SrCa2Ga (P4mm)

This crystal was modelled from SrCa2Al (P4mm) by replacing Al by Ga.

How was it computed?
Structure relaxed by r2SCAN in our DFT code. Relaxed separately: the hybrid HSE06 (our DFT code).

Computing times, on virtual CPUs of a shared AMD EPYC server
Method | k-points | One run
r2SCAN (our DFT code) | 10×10×4 | 46 s on 1 CPU
HSE06 (our DFT code) | 8×8×3 | 67 s on 2 CPUs
One run is the wall time to compute the 4-atom cell from scratch, at fixed geometry with those k-points, plus any analysis of its bands, orbitals and charges, which differs between methods.

The plasma energy is the unscreened one, from the bands' slopes on the Fermi surface, which was sampled on a fine grid of its own, and not on the k-mesh. It is not the plasmon's energy, which is shifted by transitions between bands. Among metals that have been measured, Drude fits to optical data mostly come within 10% of such values for simple and noble metals. They are up to about 40% lower for transition metals and their compounds, and lower still for strongly correlated ones. The mean over directions is a root mean square. The resistivity is only the part that phonons cause in a perfect, ordered crystal, by the Boltzmann equation with harmonic phonons and no thermal expansion. In tests, half of 74 compounds measured 1.1 to 2 times r2SCAN's value, or 1.2 to 2.1 times PBEsol's, in part from their defects. A quarter measured more, carbides often several times as much, and a few about a third less than was computed. The mean over directions is the inverse of the mean conductivity, and is near a polycrystal's value. HSE06 tends to make a metal's bands too wide and its moments too large, so a GGA is often nearer to measurement.

What does the calculation predict?
Property | Method and value
Formation energy (eV/atom) | r2SCAN gives −0.234, HSE06 gives −0.196
Volume per atom (Å³) | r2SCAN gives 35.90, HSE06 gives 36.42
Resistivity from phonons at 300 K (mean over directions), in μΩ cm | r2SCAN gives 33.1
Drude plasma energy (mean over directions), in eV | r2SCAN gives 3.58

It has no band gap in r2SCAN. It has none in HSE06 either. LDA in the program GPAW disagrees on the volume per atom, giving 32.47 Å³.

What is known of its stability?
At 0 K, r2SCAN finds no imaginary vibration in a supercell of 72 atoms.

Where are the atoms?
data_SrCa2Ga
_symmetry_space_group_name_H-M 'P4mm'
_symmetry_Int_Tables_number 99
_cell_length_a 3.839
_cell_length_b 3.839
_cell_length_c 9.746
_cell_angle_alpha 90
_cell_angle_beta 90
_cell_angle_gamma 90
loop_
_atom_site_label
_atom_site_fract_x
_atom_site_fract_y
_atom_site_fract_z
Ga1 0.5 0.5 0.2107
Ca1 0 0 0.3773
Ca2 0.5 0.5 0.6766
Sr1 0 0 0.0079